Relaxed structures: SnTiSe4

The amount of In in a sheet of SnTiSe4 was varied, by putting it in place of one Sn atom in cells of 36 and 24 atoms. In each cell the atoms and the in-plane lattice relaxed.

In substituting for Sn in a sheet of SnTiSe4, 16.7% In, relaxed in PBEsol (GPAW):
36
Lattice="10.708 6.5134 0 -10.708 6.5134 0 0 0 16.1936" pbc="T T F"
Se 0 10.769 6.399
Se -1.804 7.703 6.472
Se 1.804 7.703 6.472
Se -5.378 7.757 6.519
Se 5.378 7.757 6.519
Se -3.633 10.801 6.49
Se 3.633 10.801 6.49
Se -1.779 1.321 6.572
Se 1.779 1.321 6.572
Se -3.511 4.236 6.626
Se 3.511 4.236 6.626
Se 0 4.206 6.679
Ti -1.771 9.816 7.892
Ti 1.771 9.816 7.892
In 0 0 8.097
Ti -5.354 3.257 8.097
Ti 5.354 3.257 8.097
Sn -7.168 6.513 8.097
Sn -3.583 6.513 8.097
Sn 0 6.513 8.097
Sn 3.583 6.513 8.097
Sn 7.168 6.513 8.097
Ti -1.771 3.21 8.302
Ti 1.771 3.21 8.302
Se 0 8.821 9.514
Se -3.511 8.791 9.567
Se 3.511 8.791 9.567
Se -1.779 11.706 9.621
Se 1.779 11.706 9.621
Se -3.633 2.226 9.703
Se 3.633 2.226 9.703
Se -5.378 5.27 9.675
Se -1.804 5.324 9.722
Se 1.804 5.324 9.722
Se 5.378 5.27 9.675
Se 0 2.258 9.795

In substituting for Sn in a sheet of SnTiSe4, 25% In, relaxed in PBEsol (GPAW):
24
Lattice="7.1991 6.4451 0 -7.1991 6.4451 0 0 0 16.1936" pbc="T T F"
Se -1.812 7.644 6.527
Se 1.812 7.644 6.527
Se -5.398 7.651 6.507
Se 5.398 7.651 6.507
Se 0 10.569 6.493
Se -3.581 4.193 6.557
Se 0 4.179 6.572
Se 3.581 4.193 6.557
In 0 0 8.097
Ti -1.782 3.167 8.126
Ti 1.782 3.167 8.126
Sn -3.618 6.445 8.097
Sn 0 6.445 8.097
Sn 3.618 6.445 8.097
Ti -1.782 9.723 8.067
Ti 1.782 9.723 8.067
Se -3.581 8.697 9.636
Se 0 8.711 9.622
Se 3.581 8.697 9.636
Se 0 2.322 9.701
Se -5.398 5.239 9.687
Se -1.812 5.247 9.666
Se 1.812 5.247 9.666
Se 5.398 5.239 9.687
